Relaxed structures: NbMo2

Films of NbMo2 with (0001) faces were cut to different thicknesses. Each has the bulk's composition, and bare surfaces. Indices refer to the conventional cell of the ordered crystal (P-3m1). On the cubic axes of the simpler crystal in which Nb and Mo aren't told apart, (0001) is of the type {111}. The in-plane lattice was held at the bulk's, and all atoms relaxed.

NbMo2 (P-3m1), relaxed in PBE (Quantum ESPRESSO):
{"group": "P-3m1", "cell": {"a": 4.516, "c": 2.792}, "sites": [["Mo", "2d", "1/3", "2/3", 0.3388], ["Nb", "1a", 0, 0, 0]]}

The (0001) surface of NbMo2 (P-3m1), 5.6 Å film, relaxed in PBE (Quantum ESPRESSO):
6
Lattice="4.5161 0 0 -2.258 3.911 0 0 0 17.686" pbc="T T F"
Mo 2.258 1.304 6.81
Nb 0 0 7.502
Mo 0 2.607 8.401
Mo 2.258 1.304 9.285
Nb 0 0 10.184
Mo 0 2.607 10.876

The (0001) surface of NbMo2 (P-3m1), 8.4 Å film, relaxed in PBE (Quantum ESPRESSO):
9
Lattice="4.5161 0 0 -2.258 3.911 0 0 0 20.4793" pbc="T T F"
Mo 2.258 1.304 6.802
Nb 0 0 7.481
Mo 0 2.607 8.35
Mo 2.258 1.304 9.268
Nb 0 0 10.24
Mo 0 2.607 11.211
Mo 2.258 1.304 12.13
Nb 0 0 12.998
Mo 0 2.607 13.677

The (0001) surface of NbMo2 (P-3m1), 11.2 Å film, relaxed in PBE (Quantum ESPRESSO):
12
Lattice="4.5161 0 0 -2.258 3.911 0 0 0 23.2725" pbc="T T F"
Mo 2.258 1.304 6.801
Nb 0 0 7.494
Mo 0 2.607 8.364
Mo 2.258 1.304 9.279
Nb 0 0 10.226
Mo 0 2.607 11.196
Mo 2.258 1.304 12.076
Nb 0 0 13.046
Mo 0 2.607 13.993
Mo 2.258 1.304 14.909
Nb 0 0 15.778
Mo 0 2.607 16.471

The (0001) surface of NbMo2 (P-3m1), 14.0 Å film, relaxed in PBE (Quantum ESPRESSO):
15
Lattice="4.5161 0 0 -2.258 3.911 0 0 0 26.0658" pbc="T T F"
Mo 2.258 1.304 6.798
Nb 0 0 7.484
Mo 0 2.607 8.345
Mo 2.258 1.304 9.27
Nb 0 0 10.221
Mo 0 2.607 11.202
Mo 2.258 1.304 12.094
Nb 0 0 13.033
Mo 0 2.607 13.972
Mo 2.258 1.304 14.863
Nb 0 0 15.845
Mo 0 2.607 16.796
Mo 2.258 1.304 17.721
Nb 0 0 18.582
Mo 0 2.607 19.267
